Computed properties of CsSrSb2As2 (Pm)

This crystal was modelled from BaSrSb2As2 (Pm) by replacing Ba by Cs.

The geometry is from PBEsol (our DFT code, 420 eV cutoff) under symmetry constraints. Single-point runs followed with the hybrid HSE06 (our DFT code). Values from the machine-learned potential MACE-MPA-0 and r2SCAN (VASP) follow a separate relaxation.

Computing times, on virtual CPUs of a shared Intel Xeon server
Method | k-points | One run
PBEsol (our DFT code) | 9×9×4 | 2.7 min on 1 CPU
r2SCAN (VASP) | 9×9×4 | not given
TM (VASP) | 9×9×4 | not given
HSE06 (our DFT code) | 7×7×3 | 2.1 min on 4 CPUs
MACE-MPA-0 | n/a | under 1 s on 1 CPU
One run is the wall time to compute the 6-atom cell from scratch, at fixed geometry with those k-points, plus any analysis of its bands, orbitals and charges, which differs between methods.

HSE06 tends to make a metal's bands too wide and its moments too large, so a GGA is often nearer to measurement. The density of states is a broadened average over interpolated bands, and can be 20% or more from the value at the Fermi level itself.

Monoclinic, Pm (No. 6), with a = 4.727 Å, b = 4.004 Å, c = 10.313 Å, β = 100.9°
As 1a (0.361, 0, 0.6700), 1b (0.414, 1/2, 0.8241)
Sr 1b (0.830, 1/2, 0.6059)
Sb 1a (0.620, 0, 0.3139), 1b (0.234, 1/2, 0.3678)
Cs 1a (0.995, 0, 0.0124)

Property | PBEsol | HSE06 | MACE-MPA-0 | r2SCAN
Formation energy (eV/atom) | −0.516 | n/a | −0.534 | −0.626
Volume per atom (Å³) | 31.95 | n/a | 34.01 | 33.93
Bulk modulus (GPa) | 27 | n/a | 26 | n/a
Density of states at E_F (states/eV per atom) | 0.33 | 0.24 | n/a | 0.34
Shear modulus (GPa) | 11 | n/a | 12 | n/a
Debye temperature from elasticity (K) | 150 | n/a | 156 | n/a
Highest phonon at Γ (cm⁻¹) | 211 | n/a | 180 | n/a

It has no band gap in PBEsol, and the states at the Fermi level are mainly Sb p and As p. It has none in HSE06 either.

At 0 K, PBEsol finds no imaginary vibration at the zone centre.